Relaxed structures from a DFT study of As on Pb's site in Pb2ZrTiO6 (R3m)

They can include metastable forms and reference structures, such as a clean host or a free molecule. Learned potentials proposed many of the starting structures, and made any amorphous part.

A periodic cell (AsO78Pb25Ti13Zr13, charge -1), relaxed in r2SCAN:
130
Lattice="11.4679 -3.3105 4.7477 8.6009 1.6552 -9.4954 2.867 8.2762 9.4954" pbc="T T T"
As 8.637 1.703 -9.122
O 10.188 2.611 -6.912
Ti 8.663 1.693 -6.096
O 7.074 0.795 -5.447
O 15.732 0.827 -5.285
O 12.83 0.867 -5.328
O 9.844 0.697 -5.077
O 8.348 3.241 -5.113
Pb 11.479 3.403 -4.905
Zr 17.226 -0.009 -3.92
Zr 11.506 0.027 -3.848
Zr 8.588 4.974 -3.848
O 19.001 -0.782 -3.059
O 13.028 -0.885 -2.868
O 17.234 1.71 -2.866
O 5.757 1.78 -2.902
O 15.769 -0.881 -2.811
O 11.445 1.74 -2.803
O 10.084 4.107 -2.803
O 12.835 4.133 -2.799
O 6.99 4.223 -2.822
Pb 8.706 1.686 -2.421
Pb 14.368 1.69 -2.426
Pb 11.414 6.645 -2.443
Ti 14.326 -1.632 -1.479
Ti 5.721 3.323 -1.492
Ti 11.492 3.346 -1.506
Ti 17.178 3.332 -1.505
O 3.015 -0.021 -0.563
O 8.662 0.005 -0.569
O 4.309 2.449 -0.581
O 7.158 2.488 -0.56
O 12.923 2.506 -0.57
O 15.776 2.464 -0.564
O 18.643 2.515 -0.585
O 17.176 4.972 -0.587
O 9.943 7.316 -0.596
O 12.931 7.4 -0.627
O 14.314 0.003 -0.547
O 10.062 2.471 -0.535
O 11.476 4.984 -0.51
Pb 5.557 0.092 -0.066
Pb 11.429 0.079 -0.051
Pb 14.291 5.007 -0.052
Pb 17.213 0.027 -0.035
Pb 8.636 5.112 -0.047
Zr 11.471 6.702 0.838
Zr 2.544 1.467 0.895
Zr 8.554 1.729 0.873
Zr 14.315 1.69 0.893
O 11.685 8.619 1.706
O 10.053 0.739 1.848
O 4.383 0.858 1.832
O 2.941 3.352 1.801
O 20.047 3.427 1.845
O 11.475 -1.524 1.888
O 7.117 0.732 1.908
O 15.769 0.742 1.913
O 12.753 0.854 1.859
O 8.705 3.442 1.901
O 14.328 3.463 1.878
O 18.675 5.709 1.87
O 7.269 5.78 1.871
O 12.956 5.829 1.878
O 15.639 5.836 1.871
O 9.984 5.872 1.905
Pb 8.629 -1.446 2.249
Pb 5.361 3.148 2.162
Pb 14.427 -1.624 2.311
Pb 17.287 3.31 2.318
Pb 11.392 3.412 2.296
Pb 14.458 8.118 2.299
Pb 8.487 8.212 2.305
Ti 5.714 -0.001 3.242
Ti 11.459 0.039 3.224
Ti 20.072 5.021 3.249
Ti 8.537 4.942 3.261
Ti 14.349 4.941 3.262
O 9.973 -0.753 4.129
O 11.41 1.692 4.149
O 12.952 -0.669 4.18
O 5.673 1.644 4.173
O 17.11 1.642 4.227
O 4.241 4.058 4.167
O 7.197 4.129 4.229
O 18.617 4.075 4.156
O 10.035 4.178 4.194
O 12.89 4.178 4.193
O 15.779 4.193 4.194
O 8.518 6.624 4.182
O 14.324 6.639 4.181
O 19.885 6.587 4.217
Pb 14.317 1.464 4.686
Pb 8.607 1.683 4.697
Pb 11.55 6.619 4.717
Pb 17.278 6.566 4.715
Pb 5.805 6.678 4.701
Zr 5.718 3.32 5.595
Zr 11.475 3.33 5.612
Zr 17.147 3.275 5.643
Zr 8.66 8.29 5.598
O 12.909 2.317 6.646
O 7.222 2.377 6.608
O 9.94 2.411 6.594
O 5.78 5.076 6.587
O 17.25 5.057 6.62
O 4.428 7.417 6.62
O 7.132 7.403 6.61
O 10.189 7.422 6.601
O 15.645 2.444 6.688
O 11.476 5.039 6.658
O 12.924 7.281 6.684
Pb 8.591 5.01 7.038
Pb 11.403 0.133 7.052
Pb 14.311 5.077 7.091
Ti 14.298 1.695 7.998
Ti 5.724 6.609 7.959
Ti 11.48 6.639 8.016
O 12.905 0.686 8.911
O 7.173 5.772 8.893
O 10.038 5.796 8.925
O 15.735 5.773 8.913
O 14.257 3.257 8.994
O 12.883 5.761 8.984
O 18.577 5.762 8.962
Pb 11.469 3.368 9.467
Zr 8.611 4.988 10.352
Zr 14.338 4.996 10.442
O 12.796 4.077 11.396
O 8.493 6.728 11.38

A periodic cell (AsO36Pb11Ti6Zr6, charge -1), relaxed in r2SCAN:
60
Lattice="5.7339 -6.621 -4.7477 -2.867 8.2762 -4.7477 5.7339 6.621 4.7477" pbc="T T T"
As 2.874 1.67 -9.114
O 3.08 0.299 -7.802
O 1.781 2.468 -7.777
O 4.485 2.556 -6.938
Ti 2.902 1.687 -6.113
O 7.043 5.621 -5.372
O 5.621 -1.664 -5.315
O 4.304 5.627 -5.342
O 1.435 5.709 -5.34
O 4.122 0.652 -5.136
O 2.674 3.156 -5.047
Pb 5.697 3.443 -4.998
Pb 3.004 -1.672 -4.833
Zr 8.546 5 -3.982
Zr 5.79 0.035 -3.881
Zr 2.834 5.011 -3.906
O 7.204 -1.001 -2.88
O 1.24 4.195 -2.864
O 2.816 6.747 -2.869
O 1.54 9.159 -2.906
O 4.328 -0.984 -2.838
O 5.687 1.737 -2.798
O 4.27 4.065 -2.801
O 4.326 9.027 -2.771
O 7.071 4.256 -2.74
Pb 5.585 -3.109 -2.545
Pb 8.865 1.588 -2.528
Pb 3.093 1.83 -2.504
Pb -0.022 6.516 -2.466
Pb 5.623 6.581 -2.407
Ti 2.786 -1.679 -1.536
Ti 8.549 -1.635 -1.533
Ti 0.015 3.309 -1.544
Ti 5.81 3.312 -1.516
Ti 2.857 8.256 -1.512
O 7.075 7.352 -0.68
O 8.442 -0.05 -0.588
O 4.312 2.444 -0.557
O 10.006 2.481 -0.625
O 1.461 2.607 -0.598
O 1.356 7.473 -0.592
O 3.031 -0.087 -0.506
O 7.132 2.507 -0.471
O 5.591 4.952 -0.502
O 4.222 7.419 -0.532
O 2.825 9.912 -0.526
O 4.374 12.344 -0.543
Pb 5.508 0.129 -0.116
Pb 2.967 4.814 -0.094
Pb 5.675 10.026 -0.108
Zr 2.536 1.478 0.848
Zr 8.578 1.608 0.809
Zr 5.791 6.586 0.899
O 2.947 3.348 1.768
O 5.631 8.405 1.824
O 8.727 3.331 1.865
O 7.323 5.746 1.884
O 4.172 5.802 1.891
O 4.291 10.78 1.866
Pb 5.387 3.118 2.09

A periodic cell (AsO36Pb11Ti6Zr6, charge +3), relaxed in r2SCAN:
60
Lattice="5.7339 -6.621 -4.7477 -2.867 8.2762 -4.7477 5.7339 6.621 4.7477" pbc="T T T"
As 2.909 1.704 -8.944
O 4.178 2.445 -7.862
Ti 2.851 1.625 -6.116
O 2.923 3.331 -5.361
O 7.119 5.661 -5.352
O 5.769 -1.62 -5.32
O 4.311 0.862 -5.318
O 4.272 5.878 -5.286
O 1.393 5.885 -5.165
O 5.724 -4.35 -4.986
Pb 2.982 8.001 -4.919
Pb 5.776 3.284 -4.799
Zr 8.539 4.995 -3.956
Zr 5.792 -0.065 -3.92
Zr 2.883 4.906 -3.901
O 7.389 9.027 -3.056
O 8.66 6.863 -2.979
O 5.673 1.745 -2.862
O 4.473 4.159 -2.885
O -1.288 4.338 -2.884
O 2.939 6.693 -2.863
O 4.2 -0.8 -2.834
O 7.292 -0.793 -2.815
O 7.144 4.069 -2.832
O 1.523 4.026 -2.66
O 1.576 9.046 -2.74
O 4.368 8.995 -2.686
Pb 5.891 -3.337 -2.58
Pb 3.193 1.52 -2.554
Pb 8.506 1.542 -2.545
Pb 5.558 6.546 -2.483
Pb 0.09 6.625 -2.484
Ti -0.034 3.481 -1.809
Ti 2.893 -1.624 -1.467
Ti 8.628 -1.642 -1.505
Ti 5.795 3.358 -1.509
Ti 2.902 8.271 -1.458
O 8.557 -0.021 -0.555
O 2.881 0.086 -0.594
O 7.233 2.501 -0.557
O 4.218 2.573 -0.592
O 10.04 2.563 -0.55
O 4.325 12.351 -0.602
O 5.751 4.941 -0.529
O 4.286 7.309 -0.532
O 1.471 7.476 -0.507
O 7.195 7.456 -0.518
O 3.041 9.84 -0.395
Pb 5.518 10.018 -0.331
Pb 2.994 4.998 -0.106
Pb 8.602 4.938 -0.01
Zr 3.133 1.608 0.887
Zr 8.506 1.638 0.863
Zr 5.753 6.718 0.925
O 2.645 3.354 1.8
O 5.587 8.498 1.799
O 8.657 3.37 1.924
O 4.267 5.638 1.882
O 7.225 5.671 1.872
Pb 5.825 3.611 2.203

A periodic cell (AsO36Pb11Ti6Zr6, charge +3), relaxed in HSE06:
60
Lattice="5.7339 -6.621 -4.7477 -2.867 8.2762 -4.7477 5.7339 6.621 4.7477" pbc="T T T"
O 4.187 2.277 -7.841
Ti 2.782 1.694 -6.205
O 5.775 -1.603 -5.397
O 4.309 0.924 -5.332
O 2.94 3.284 -5.331
O 1.361 5.804 -5.32
O 7.096 5.751 -5.281
O 4.267 5.866 -5.327
Pb 5.581 3.204 -4.857
Zr 2.931 5.005 -3.994
As -1.376 7.395 -3.978
Zr 5.636 0.051 -3.936
Zr 8.473 4.797 -3.908
O 8.762 6.751 -3.029
O 4.171 -0.91 -2.865
O 7.157 -0.897 -2.929
O 5.848 1.748 -2.911
O 4.32 3.997 -2.889
O 1.341 4.189 -2.924
O 4.228 8.919 -2.917
O 1.512 9.1 -2.858
O 2.738 6.663 -2.837
O 7.074 4.131 -2.73
O 7.105 8.928 -2.671
Pb 6.007 -3.066 -2.594
Pb 2.731 1.954 -2.492
Pb 5.673 6.816 -2.454
Pb 8.381 1.611 -2.418
Pb 0.493 6.351 -2.351
Ti 3 -1.769 -1.722
Ti 2.906 8.378 -1.575
Ti -0.074 3.228 -1.465
Ti 5.711 3.36 -1.493
Ti 8.707 -1.627 -1.439
O 8.499 0.028 -0.567
O 4.3 2.379 -0.603
O 1.468 2.625 -0.589
O 1.465 7.407 -0.609
O 4.317 7.454 -0.578
O 2.941 9.946 -0.587
O 7.108 2.461 -0.521
O 5.697 4.886 -0.474
O 7.255 7.285 -0.55
O 2.579 -0.114 -0.385
O 10.033 2.576 -0.446
O 4.225 12.66 -0.363
Pb 8.39 5.017 -0.217
Pb 5.863 0.123 -0.113
Pb 2.825 5.13 -0.056
Pb 5.675 10 -0.003
Zr 2.973 1.791 0.825
Zr 8.746 1.601 0.88
Zr 5.691 6.668 0.927
O 7.164 5.617 1.833
O 4.192 5.706 1.896
O 5.818 8.421 1.892
O 4.331 10.688 1.861
O 8.415 3.305 2.037
O 2.746 3.381 1.95
Pb 5.794 3.528 2.139

A periodic cell (AsO36Pb11Ti6Zr6, charge +2, net moment 1 μB), relaxed in HSE06:
60
Lattice="5.7339 -6.621 -4.7477 -2.867 8.2762 -4.7477 5.7339 6.621 4.7477" pbc="T T T"
O 4.129 2.342 -7.865
Ti 2.792 1.7 -6.235
O 4.331 0.9 -5.354
O 2.97 3.288 -5.354
O 4.254 5.849 -5.356
O 5.754 -1.683 -5.278
O 7.057 5.713 -5.295
O 1.326 5.818 -5.273
Pb 5.602 3.194 -4.857
Pb -0.042 3.385 -4.744
Zr 2.951 4.994 -3.975
As -1.373 7.4 -3.98
Zr 5.643 0.04 -3.925
Zr 8.483 4.826 -3.909
O 8.665 6.78 -3.064
O 7.175 -0.889 -2.91
O 5.839 1.743 -2.899
O 4.369 4.008 -2.911
O 1.416 4.099 -2.919
O 4.218 8.975 -2.915
O 1.488 9.052 -2.852
O 4.177 -0.878 -2.83
O 2.88 6.671 -2.844
O 7.102 4.101 -2.744
Pb 5.996 -3.115 -2.605
O 7.081 8.969 -2.642
Pb 2.684 1.9 -2.488
Pb 5.669 6.819 -2.462
Pb 8.366 1.612 -2.422
Pb 0.506 6.317 -2.337
Ti 2.994 -1.739 -1.699
Ti 5.708 3.356 -1.498
Ti 2.901 8.364 -1.541
Ti 8.679 -1.629 -1.445
Ti -0.08 3.227 -1.441
O 4.293 2.407 -0.592
O 1.461 2.614 -0.587
O 4.354 7.489 -0.582
O 2.953 9.958 -0.585
O 2.532 -0.053 -0.481
O 8.491 0.007 -0.549
O 7.11 2.462 -0.529
O 10.018 2.535 -0.475
O 5.702 4.907 -0.514
O 7.272 7.304 -0.547
O 1.535 7.442 -0.522
O 4.152 12.675 -0.46
Pb 8.39 5.045 -0.207
Pb 5.862 0.104 -0.079
Pb 2.809 5.082 -0.032
Zr 2.967 1.76 0.817
Zr 8.721 1.619 0.891
Zr 5.68 6.666 0.907
O 7.175 5.63 1.787
O 2.725 3.379 1.913
O 4.195 5.695 1.892
O 5.801 8.404 1.894
O 4.371 10.739 1.858
O 8.444 3.339 2.016
Pb 5.808 3.536 2.19

A periodic cell (AsO36Pb11Ti6Zr6, charge +1), relaxed in HSE06:
60
Lattice="5.7339 -6.621 -4.7477 -2.867 8.2762 -4.7477 5.7339 6.621 4.7477" pbc="T T T"
As 2.871 1.665 -8.853
O 4.124 2.383 -7.769
Ti 2.857 1.643 -6.06
O 5.74 -1.664 -5.33
O 4.278 0.82 -5.306
O 2.864 3.279 -5.286
O 7.131 5.744 -5.335
O 1.438 5.82 -5.323
O 4.298 5.803 -5.321
Pb 5.768 3.375 -4.753
Pb 2.873 8.23 -4.764
Pb 2.911 -1.695 -4.748
Zr 5.748 0.037 -3.871
Zr 2.868 4.949 -3.893
Zr 8.6 4.929 -3.927
O 8.605 6.83 -3.018
O 7.341 8.992 -3.018
O 4.248 -0.912 -2.895
O 7.205 -0.933 -2.881
O 5.742 1.772 -2.871
O 1.32 4.143 -2.887
O 4.401 4.132 -2.871
O 7.095 4.126 -2.866
O 2.87 6.701 -2.874
O 1.501 9.038 -2.864
O 4.244 9.036 -2.858
Pb 5.779 -3.096 -2.478
Pb 2.828 1.612 -2.404
Pb 8.666 1.664 -2.43
Pb 0.139 6.495 -2.437
Pb 5.581 6.54 -2.419
Ti 2.857 -1.648 -1.481
Ti 8.632 -1.634 -1.477
Ti 0.007 3.272 -1.47
Ti 5.737 3.312 -1.492
Ti 2.867 8.284 -1.485
O 2.917 0.002 -0.614
O 8.543 0.004 -0.607
O 1.452 2.514 -0.597
O 4.301 2.481 -0.574
O 7.158 2.499 -0.56
O 10.007 2.523 -0.59
O 5.707 4.955 -0.569
O 1.45 7.427 -0.577
O 4.281 7.432 -0.569
O 4.333 12.361 -0.593
O 7.172 7.438 -0.549
O 2.858 9.912 -0.547
Pb 2.836 4.953 -0.017
Pb 5.701 9.966 0.001
Zr 2.934 1.67 0.843
Zr 8.546 1.667 0.832
Zr 5.722 6.612 0.912
O 2.826 3.367 1.867
O 8.617 3.376 1.857
O 4.201 5.71 1.872
O 7.241 5.707 1.866
O 5.709 8.39 1.857
O 4.36 10.749 1.864
Pb 5.761 3.415 2.307

A periodic cell (AsO36Pb11Ti6Zr6, net moment 1 μB), relaxed in HSE06:
60
Lattice="5.7339 -6.621 -4.7477 -2.867 8.2762 -4.7477 5.7339 6.621 4.7477" pbc="T T T"
O 4.36 2.503 -7.176
Ti 2.931 1.682 -6.088
O 7.068 5.631 -5.36
O 4.312 5.67 -5.355
O 5.673 -1.673 -5.342
O 1.445 5.792 -5.327
O 4.145 0.719 -5.152
O 2.706 3.213 -5.14
Pb 5.721 3.483 -4.886
Pb 2.994 -1.619 -4.771
Pb 0.031 3.306 -4.78
As 8.423 8.175 -4.298
Zr 8.59 4.94 -3.992
Zr 5.815 0.036 -3.884
Zr 2.875 4.976 -3.895
O 8.656 6.853 -3.064
O 7.4 9.04 -3.081
O 4.325 -0.952 -2.887
O 7.233 -1.008 -2.887
O 4.378 4.112 -2.862
O 7.133 4.081 -2.856
O 1.271 4.21 -2.859
O 2.793 6.729 -2.888
O 1.561 9.145 -2.929
O 5.695 1.712 -2.821
O 4.316 8.992 -2.807
Pb 5.661 -3.082 -2.484
Pb 8.669 1.872 -2.482
Pb 0.133 6.426 -2.461
Pb 3.046 1.587 -2.424
Pb 5.651 6.659 -2.38
Ti 2.793 -1.71 -1.512
Ti 8.589 -1.577 -1.51
Ti 0.028 3.251 -1.49
Ti 5.731 3.333 -1.511
Ti 2.876 8.257 -1.498
O 7.09 7.423 -0.653
O 8.504 -0.058 -0.565
O 3.012 -0.018 -0.574
O 4.328 2.498 -0.582
O 7.162 2.487 -0.552
O 10.007 2.495 -0.624
O 1.394 7.446 -0.613
O 4.243 7.411 -0.554
O 2.836 9.888 -0.563
O 1.435 2.541 -0.539
O 5.683 4.949 -0.542
O 4.363 12.396 -0.545
Pb 5.565 0.028 -0.077
Pb 2.944 4.823 -0.041
Zr 8.518 1.68 0.818
Zr 2.668 1.51 0.888
Zr 5.761 6.594 0.924
O 2.977 3.324 1.772
O 5.739 8.399 1.838
O 4.294 10.689 1.847
O 8.679 3.369 1.883
O 4.237 5.696 1.895
O 7.333 5.782 1.869
Pb 5.394 3.185 2.143

A periodic cell (AsO36Pb11Ti6Zr6, charge -1), relaxed in HSE06:
60
Lattice="5.7339 -6.621 -4.7477 -2.867 8.2762 -4.7477 5.7339 6.621 4.7477" pbc="T T T"
As 2.883 1.466 -9.031
O 3.172 0.224 -7.609
O 4.415 2.603 -6.947
Ti 2.928 1.685 -6.043
O 5.636 -1.644 -5.363
O 7 5.507 -5.434
O 4.294 5.644 -5.367
O 1.456 5.812 -5.321
O 2.625 3.227 -5.11
O 4.105 0.779 -5
Pb 5.712 3.455 -4.973
Pb 2.992 -1.628 -4.783
Zr 8.544 5.109 -4.042
Zr 5.82 0.038 -3.876
Zr 2.884 4.972 -3.89
O 7.435 8.957 -3.101
O 4.344 -0.985 -2.877
O 7.225 -1.039 -2.886
O 1.245 4.243 -2.854
O 2.817 6.73 -2.882
O 1.508 9.12 -2.932
O 5.743 1.694 -2.77
O 4.366 4.091 -2.846
O 7.173 4.14 -2.839
O 4.329 9.008 -2.809
Pb 8.618 2.065 -2.576
Pb 5.68 -3.116 -2.474
Pb 3.082 1.617 -2.453
Pb 0.121 6.407 -2.474
Pb 5.633 6.694 -2.37
Ti 2.821 -1.721 -1.544
Ti 8.579 -1.568 -1.532
Ti 0.015 3.256 -1.52
Ti 5.75 3.345 -1.511
Ti 2.867 8.272 -1.49
O 8.498 -0.093 -0.553
O 3.062 -0.01 -0.615
O 4.356 2.514 -0.582
O 9.997 2.536 -0.642
O 1.423 2.569 -0.566
O 4.247 7.425 -0.551
O 7.077 7.409 -0.636
O 1.393 7.459 -0.593
O 2.839 9.889 -0.564
O 7.187 2.512 -0.543
O 5.68 4.961 -0.538
O 4.399 12.399 -0.538
Pb 5.535 0.045 -0.078
Pb 2.927 4.753 -0.068
Pb 5.699 9.959 -0.056
Zr 8.572 1.638 0.795
Zr 2.506 1.411 0.88
Zr 5.748 6.588 0.939
O 2.917 3.274 1.705
O 5.733 8.407 1.841
O 4.266 10.707 1.783
O 8.703 3.345 1.88
O 4.229 5.644 1.89
O 7.342 5.788 1.87
Pb 5.302 3.094 2.036

A periodic cell (AsO36Pb11Ti6Zr6, net moment 1 μB), relaxed in HSE06:
60
Lattice="5.7339 -6.621 -4.7477 -2.867 8.2762 -4.7477 5.7339 6.621 4.7477" pbc="T T T"
As 2.868 1.654 -8.831
O 4.114 2.362 -7.75
Ti 2.857 1.65 -6.05
O 5.734 -1.663 -5.326
O 4.278 0.81 -5.308
O 2.859 3.281 -5.286
O 7.14 5.724 -5.348
O 1.43 5.81 -5.337
O 4.303 5.789 -5.33
Pb 5.755 3.406 -4.751
Pb -0.022 3.338 -4.732
Zr 5.751 0.032 -3.884
Zr 8.615 4.926 -3.943
Zr 2.854 4.991 -3.91
O 8.601 6.817 -3.017
O 7.352 8.976 -2.996
O 4.24 -0.913 -2.901
O 7.209 -0.925 -2.872
O 5.727 1.758 -2.889
O 7.139 4.115 -2.896
O 1.32 4.155 -2.89
O 4.366 4.15 -2.911
O 2.866 6.706 -2.858
O 1.497 9.024 -2.84
O 4.245 9.019 -2.835
Pb 5.778 -3.073 -2.478
Pb 2.898 1.667 -2.351
Pb 8.609 1.701 -2.375
Pb 0.15 6.488 -2.432
Pb 5.564 6.54 -2.39
Ti 2.853 -1.637 -1.483
Ti 8.634 -1.633 -1.471
Ti 0.009 3.262 -1.468
Ti 5.74 3.353 -1.549
Ti 2.866 8.288 -1.487
O 2.883 -0.025 -0.593
O 8.586 -0.033 -0.573
O 1.433 2.517 -0.575
O 10.026 2.523 -0.573
O 1.449 7.411 -0.57
O 2.867 9.907 -0.551
O 4.328 12.354 -0.61
O 4.253 2.389 -0.52
O 7.208 2.381 -0.523
O 5.691 5.012 -0.547
O 4.277 7.441 -0.548
O 7.169 7.45 -0.54
Pb 5.739 0.094 -0.027
Pb 8.624 4.915 0.004
Pb 2.873 4.954 -0.011
Zr 8.549 1.666 0.842
Zr 2.927 1.672 0.854
Zr 5.722 6.617 0.916
O 2.811 3.371 1.875
O 8.625 3.379 1.857
O 4.21 5.691 1.876
O 7.236 5.687 1.86
O 5.719 8.404 1.859
O 4.373 10.75 1.859
Pb 5.759 3.439 2.284

A periodic cell (AsO36Pb11Ti6Zr6, charge +3), relaxed in DD-RSH-CAM:
60
Lattice="5.7339 -6.621 -4.7477 -2.867 8.2762 -4.7477 5.7339 6.621 4.7477" pbc="T T T"
O 4.224 2.246 -7.832
Ti 2.792 1.691 -6.214
O 5.771 -1.609 -5.411
O 1.38 5.797 -5.355
O 4.29 0.908 -5.326
O 2.948 3.27 -5.331
O 7.112 5.758 -5.296
O 4.285 5.854 -5.34
Pb 5.568 3.186 -4.839
Zr 2.934 5.012 -4.008
As -1.336 7.366 -3.956
Zr 5.619 0.048 -3.937
Zr 8.467 4.793 -3.905
O 8.785 6.74 -3.042
O 4.163 -0.909 -2.868
O 7.147 -0.897 -2.939
O 5.819 1.744 -2.923
O 4.31 4 -2.896
O 1.34 4.212 -2.935
O 2.724 6.669 -2.855
O 4.236 8.924 -2.904
O 1.538 9.122 -2.875
O 7.063 4.108 -2.746
O 7.12 8.936 -2.674
Pb 6.015 -3.057 -2.577
Pb 2.727 1.973 -2.478
Pb 8.365 1.613 -2.388
Pb 5.675 6.829 -2.426
Pb 0.518 6.328 -2.342
Ti 3.009 -1.771 -1.724
Ti 2.902 8.385 -1.576
Ti -0.09 3.224 -1.463
Ti 5.702 3.364 -1.5
Ti 8.712 -1.625 -1.435
O 8.502 0.021 -0.561
O 4.28 2.4 -0.605
O 1.453 2.617 -0.6
O 7.245 7.3 -0.561
O 1.454 7.402 -0.637
O 4.307 7.455 -0.584
O 2.93 9.935 -0.578
O 7.083 2.446 -0.544
O 10.023 2.561 -0.464
O 5.708 4.884 -0.482
O 2.589 -0.143 -0.365
O 4.26 12.655 -0.35
Pb 8.362 5.036 -0.192
Pb 5.867 0.147 -0.088
Pb 2.823 5.131 -0.022
Pb 5.67 10.004 0.026
Zr 2.974 1.79 0.829
Zr 8.759 1.602 0.893
Zr 5.687 6.678 0.929
O 7.156 5.628 1.833
O 2.757 3.397 1.927
O 4.193 5.712 1.897
O 5.807 8.428 1.892
O 4.327 10.68 1.853
O 8.425 3.329 2.009
Pb 5.785 3.548 2.165

A periodic cell (AsO36Pb11Ti6Zr6, charge +2, net moment 1 μB), relaxed in DD-RSH-CAM:
60
Lattice="5.7339 -6.621 -4.7477 -2.867 8.2762 -4.7477 5.7339 6.621 4.7477" pbc="T T T"
O 4.166 2.308 -7.858
Ti 2.802 1.699 -6.244
O 2.984 3.277 -5.361
O 4.273 5.836 -5.367
O 5.746 -1.691 -5.29
O 4.315 0.887 -5.348
O 7.077 5.727 -5.31
O 1.342 5.814 -5.307
Pb 5.593 3.172 -4.837
Pb -0.041 3.386 -4.713
Zr 2.956 5 -3.982
As -1.347 7.38 -3.969
Zr 5.625 0.034 -3.922
Zr 8.476 4.821 -3.907
O 8.695 6.774 -3.08
O 7.164 -0.892 -2.919
O 5.815 1.738 -2.908
O 4.365 4.013 -2.917
O 1.421 4.107 -2.933
O 2.873 6.678 -2.864
O 4.232 8.978 -2.905
O 1.514 9.077 -2.867
O 4.166 -0.88 -2.837
O 7.094 4.083 -2.761
O 7.104 8.977 -2.654
Pb 6.003 -3.112 -2.585
Pb 2.667 1.926 -2.478
Pb 8.35 1.613 -2.391
Pb 5.668 6.83 -2.437
Pb 0.527 6.303 -2.321
Ti 3.001 -1.744 -1.703
Ti 5.699 3.359 -1.505
Ti 2.898 8.37 -1.537
Ti 8.683 -1.625 -1.441
Ti -0.099 3.223 -1.433
O 4.275 2.431 -0.597
O 1.443 2.598 -0.594
O 7.264 7.318 -0.561
O 4.345 7.488 -0.588
O 2.947 9.954 -0.581
O 2.539 -0.081 -0.459
O 8.492 0.001 -0.548
O 7.087 2.452 -0.55
O 10.006 2.523 -0.488
O 5.714 4.907 -0.523
O 1.527 7.451 -0.544
O 4.184 12.673 -0.448
Pb 8.361 5.061 -0.183
Pb 5.868 0.117 -0.05
Pb 2.802 5.082 -0.002
Zr 2.971 1.762 0.818
Zr 8.733 1.62 0.904
Zr 5.672 6.673 0.91
O 7.163 5.64 1.791
O 2.731 3.391 1.893
O 4.191 5.701 1.891
O 5.79 8.407 1.893
O 4.368 10.732 1.851
O 8.45 3.358 1.995
Pb 5.799 3.552 2.217

A periodic cell (AsO36Pb11Ti6Zr6, charge +1), relaxed in DD-RSH-CAM:
60
Lattice="5.7339 -6.621 -4.7477 -2.867 8.2762 -4.7477 5.7339 6.621 4.7477" pbc="T T T"
As 2.871 1.664 -8.837
O 4.12 2.381 -7.771
Ti 2.858 1.645 -6.05
O 5.742 -1.666 -5.342
O 4.274 0.822 -5.303
O 2.865 3.274 -5.281
O 7.13 5.745 -5.347
O 1.439 5.819 -5.334
O 4.298 5.805 -5.332
Pb 2.91 -1.695 -4.731
Pb 5.766 3.374 -4.732
Pb 2.872 8.23 -4.745
Zr 5.747 0.038 -3.866
Zr 2.869 4.95 -3.886
Zr 8.599 4.929 -3.928
O 8.604 6.835 -3.019
O 7.345 8.992 -3.02
O 4.248 -0.916 -2.9
O 7.207 -0.935 -2.888
O 5.742 1.772 -2.874
O 1.318 4.144 -2.895
O 4.404 4.133 -2.875
O 7.093 4.122 -2.877
O 2.87 6.704 -2.879
O 1.503 9.04 -2.873
O 4.241 9.037 -2.868
Pb 5.776 -3.098 -2.454
Pb 2.829 1.613 -2.38
Pb 8.665 1.663 -2.41
Pb 0.136 6.497 -2.413
Pb 5.586 6.542 -2.392
Ti 2.859 -1.649 -1.484
Ti 8.63 -1.635 -1.48
Ti 0.007 3.274 -1.475
Ti 5.737 3.308 -1.493
Ti 2.866 8.287 -1.487
O 2.918 -0.003 -0.623
O 8.544 0.001 -0.615
O 1.45 2.516 -0.609
O 4.302 2.478 -0.58
O 7.16 2.496 -0.57
O 10.008 2.525 -0.603
O 5.708 4.951 -0.578
O 1.45 7.429 -0.586
O 4.279 7.433 -0.579
O 2.858 9.914 -0.558
O 4.334 12.362 -0.605
O 7.176 7.441 -0.546
Pb 2.836 4.952 0.001
Pb 5.701 9.966 0.018
Zr 2.933 1.67 0.841
Zr 8.546 1.667 0.83
Zr 5.722 6.612 0.917
O 8.615 3.377 1.845
O 4.361 10.747 1.849
O 2.829 3.368 1.854
O 4.2 5.711 1.871
O 7.243 5.708 1.864
O 5.709 8.389 1.856
Pb 5.761 3.414 2.325

A periodic cell (AsO36Pb11Ti6Zr6, net moment 1 μB), relaxed in DD-RSH-CAM:
60
Lattice="5.7339 -6.621 -4.7477 -2.867 8.2762 -4.7477 5.7339 6.621 4.7477" pbc="T T T"
O 4.327 2.485 -7.197
Ti 2.941 1.685 -6.07
O 5.689 -1.68 -5.354
O 7.06 5.629 -5.375
O 4.306 5.69 -5.358
O 1.446 5.793 -5.336
O 4.168 0.722 -5.165
O 2.728 3.22 -5.143
Pb 5.723 3.493 -4.854
Pb 2.997 -1.609 -4.751
Pb 0.041 3.299 -4.751
As 8.385 8.158 -4.286
Zr 8.598 4.936 -4
Zr 5.823 0.047 -3.881
Zr 2.88 4.977 -3.889
O 8.631 6.85 -3.064
O 7.374 9.016 -3.077
O 7.236 -1.012 -2.888
O 4.331 -0.948 -2.897
O 4.391 4.121 -2.871
O 7.131 4.082 -2.879
O 1.274 4.197 -2.869
O 2.784 6.729 -2.888
O 1.537 9.136 -2.932
O 5.71 1.719 -2.829
O 4.282 9.01 -2.837
Pb 5.658 -3.07 -2.466
Pb 8.674 1.875 -2.457
Pb 3.05 1.597 -2.398
Pb 0.143 6.418 -2.434
Pb 5.668 6.659 -2.348
Ti 2.786 -1.711 -1.506
Ti 8.58 -1.568 -1.506
Ti 0.034 3.246 -1.486
Ti 5.743 3.338 -1.52
Ti 2.877 8.253 -1.504
O 3.008 -0.016 -0.585
O 8.506 -0.047 -0.582
O 1.443 2.531 -0.554
O 4.348 2.504 -0.605
O 7.178 2.504 -0.567
O 10.012 2.504 -0.627
O 5.696 4.957 -0.557
O 1.411 7.436 -0.614
O 4.258 7.431 -0.572
O 7.106 7.425 -0.637
O 2.827 9.89 -0.58
O 4.366 12.397 -0.544
Pb 5.565 0.031 -0.044
Pb 2.937 4.812 -0.023
Zr 8.508 1.689 0.822
Zr 2.644 1.495 0.896
Zr 5.767 6.587 0.936
O 2.97 3.309 1.757
O 5.732 8.392 1.844
O 4.298 10.682 1.83
O 8.679 3.379 1.876
O 4.228 5.686 1.88
O 7.334 5.774 1.871
Pb 5.367 3.17 2.158
